In5Ga3TeSe7 (Pm)

The starting structure is that of InSe (P6_3/mmc), with 1/8 of the Se replaced by Te and 3/8 of the In replaced by Ga in one ordered arrangement.

Method
Structure relaxed by r2SCAN+D3(BJ) in our DFT code. Relaxed separately: rVV10 (our DFT code), the machine-learned potential PET-OMAD-S+D3(BJ) and the hybrid HSE06+D3(BJ) (our DFT code).

Computing times, on virtual CPUs of a shared AMD EPYC server
Method | k-points | One run
r2SCAN+D3(BJ) (our DFT code) | 4×6×2 | 1.8 min on 2 CPUs
r2SCAN+D3(BJ) (VASP) | 4×6×2 | not given
rVV10 (our DFT code) | 4×6×2 | 85 s on 2 CPUs
r2SCAN (VASP) | 4×6×2 | not given
HSE06+D3(BJ) (our DFT code) | 2×3×1 | 68 s on 2 CPUs
HSE06+D3(BJ) (VASP) | 2×3×1 | not given
PET-OMAD-S+D3(BJ) | n/a | under 1 s on 1 CPU
One run is the wall time to compute the 16-atom cell from scratch, at fixed geometry with those k-points, plus any analysis of its bands, orbitals and charges, which differs between methods. Semilocal runs correct the energies, forces and stresses of HSE06+D3(BJ) (our DFT code) and HSE06+D3(BJ) (VASP) for a coarse k-mesh, and a single run's time leaves them out.

HSE06+D3(BJ) (our DFT code): In tests on layered crystals, this functional made a layer's own lattice about 1% too small, and put the layers about 3% too close.

Structure
The crystal is monoclinic, Pm (No. 6), with a = 6.877 Å, b = 3.951 Å, c = 16.799 Å, β = 90.4°. Its sites are Ga 1a (0.661, 0, 0.6737), 1b (0.828, 1/2, 0.1694), 1a (0.663, 0, 0.8212); Se 1b (0.157, 1/2, 0.4127), 1a (0.361, 0, 0.9009), 1a (0.356, 0, 0.5944), 1a (0.675, 0, 0.4071), 1b (0.819, 1/2, 0.8882), 1b (0.814, 1/2, 0.6070), 1a (0.672, 0, 0.1051); In 1b (0.173, 1/2, 0.6657), 1a (0.331, 0, 0.1755), 1a (0.331, 0, 0.3396), 1b (0.176, 1/2, 0.8290), 1b (0.833, 1/2, 0.3261); Te 1b (0.148, 1/2, 0.0844).

Properties
Formation energy (eV/atom): r2SCAN+D3(BJ) gives −0.615, rVV10 gives −0.460, PET-OMAD-S+D3(BJ) gives −0.409, HSE06+D3(BJ) gives −0.565
Bulk modulus (GPa): rVV10 gives 28, PET-OMAD-S+D3(BJ) gives 35
Shear modulus (GPa): rVV10 gives 13, PET-OMAD-S+D3(BJ) gives 17

Stability
At 0 K, rVV10 finds no imaginary vibration at the zone centre.